Relaxed structures: InGa2N2As

Films of InGa2N2As with (11-20) faces were cut to different thicknesses. Each has the bulk's composition, and bare surfaces. Indices refer to the conventional cell of the ordered crystal (P3m1). The in-plane lattice was held at the bulk's, and all atoms relaxed.

InGa2N2As (P3m1), relaxed in r2SCAN:
{"group": "P3m1", "cell": {"a": 3.567, "c": 8.851}, "sites": [["As", "1b", "1/3", "2/3", 0.9251], ["Ga", "1a", 0, 0, 0.0498], ["Ga", "1c", "2/3", "1/3", 0.33], ["In", "1b", "1/3", "2/3", 0.6283], ["N", "1a", 0, 0, 0.2688], ["N", "1c", "2/3", "1/3", 0.5479]]}

The (11-20) surface of InGa2N2As (P3m1), 3.6 Å film, relaxed in r2SCAN:
12
Lattice="8.8503 0 0 0 6.1778 0 0 0 14.7761" pbc="T T F"
As 0.7 1.385 5.846
N 4.019 5.084 6.703
In 2.975 0.68 6.864
N 6.726 3.337 7.056
Ga 8.547 3.112 7.245
Ga 5.795 4.935 7.165
Ga 8.547 0.024 7.531
Ga 5.795 1.846 7.612
N 6.726 0.248 7.72
In 2.975 3.769 7.912
N 4.019 1.995 8.073
As 0.7 4.474 8.93

The (11-20) surface of InGa2N2As (P3m1), 3.6 Å film, relaxed in PBEsol:
12
Lattice="8.8646 0 0 0 6.1533 0 0 0 14.7761" pbc="T T F"
As 0.709 1.378 5.841
N 4.025 5.068 6.685
In 2.973 0.68 6.885
N 6.738 3.32 7.036
Ga 8.562 3.097 7.249
Ga 5.801 4.915 7.166
Ga 8.562 0.021 7.527
Ga 5.801 1.839 7.61
N 6.738 0.244 7.74
In 2.973 3.757 7.891
N 4.025 1.992 8.091
As 0.709 4.455 8.936

The (11-20) surface of InGa2N2As (P3m1), 5.3 Å film, relaxed in r2SCAN:
18
Lattice="8.8503 0 0 0 6.1778 0 0 0 16.5522" pbc="T T F"
As 0.534 0.917 5.948
N 4.096 5.237 6.543
Ga 8.386 2.971 6.603
In 3.085 0.876 6.654
N 6.559 3.241 6.749
Ga 5.89 5.002 6.896
N 6.634 0.145 8.276
Ga 8.602 0.251 8.276
N 3.97 2.073 8.276
Ga 5.928 2.104 8.276
In 3.313 4.127 8.276
As 0.741 4.236 8.276
Ga 5.89 5.002 9.656
N 6.559 3.241 9.803
In 3.085 0.876 9.898
Ga 8.386 2.971 9.949
N 4.096 5.237 10.009
As 0.534 0.917 10.604

The (11-20) surface of InGa2N2As (P3m1), 5.3 Å film, relaxed in PBEsol:
18
Lattice="8.8646 0 0 0 6.1533 0 0 0 16.5522" pbc="T T F"
As 0.536 0.898 5.952
N 4.101 5.209 6.527
Ga 8.405 2.961 6.611
In 3.081 0.865 6.67
N 6.571 3.223 6.741
Ga 5.898 4.983 6.902
N 6.642 0.152 8.276
Ga 8.613 0.275 8.276
N 3.976 2.069 8.276
Ga 5.94 2.098 8.276
In 3.325 4.119 8.276
As 0.751 4.234 8.276
Ga 5.898 4.983 9.65
N 6.571 3.223 9.811
In 3.081 0.865 9.883
Ga 8.405 2.961 9.941
N 4.101 5.209 10.025
As 0.536 0.898 10.601

The (11-20) surface of InGa2N2As (P3m1), 7.1 Å film, relaxed in r2SCAN:
24
Lattice="8.8503 0 0 0 6.1778 0 0 0 18.3283" pbc="T T F"
As 0.533 0.957 5.792
N 4.07 5.202 6.618
In 3.022 0.826 6.739
Ga 8.406 2.942 6.659
N 6.591 3.265 6.889
Ga 5.855 5.002 7.054
Ga 8.536 0.204 8.036
Ga 5.936 2.053 8.222
In 3.277 4.048 8.222
N 6.6 0.134 8.274
N 3.997 2.019 8.268
As 0.704 4.237 8.278
In 3.277 0.959 10.107
As 0.704 1.148 10.05
N 6.6 3.222 10.054
N 3.997 5.108 10.06
Ga 5.936 5.142 10.107
Ga 8.536 3.293 10.293
Ga 5.855 1.913 11.274
N 6.591 0.177 11.44
In 3.022 3.915 11.589
N 4.07 2.113 11.711
Ga 8.406 6.031 11.669
As 0.533 4.046 12.537

The (11-20) surface of InGa2N2As (P3m1), 7.1 Å film, relaxed in PBEsol:
24
Lattice="8.8646 0 0 0 6.1533 0 0 0 18.3283" pbc="T T F"
As 0.539 0.937 5.791
N 4.071 5.174 6.607
Ga 8.426 2.926 6.668
In 3.017 0.819 6.764
N 6.604 3.25 6.883
Ga 5.858 4.98 7.061
Ga 8.544 0.21 8.032
Ga 5.953 2.058 8.24
In 3.283 4.04 8.228
N 6.606 0.133 8.287
N 4.008 2.019 8.27
As 0.711 4.222 8.29
As 0.711 1.146 10.038
N 6.606 3.21 10.041
In 3.283 0.963 10.1
N 4.008 5.095 10.059
Ga 5.953 5.134 10.088
Ga 8.544 3.286 10.296
Ga 5.858 1.904 11.268
N 6.604 0.173 11.446
In 3.017 3.896 11.564
N 4.071 2.097 11.722
Ga 8.426 6.002 11.661
As 0.539 4.014 12.537
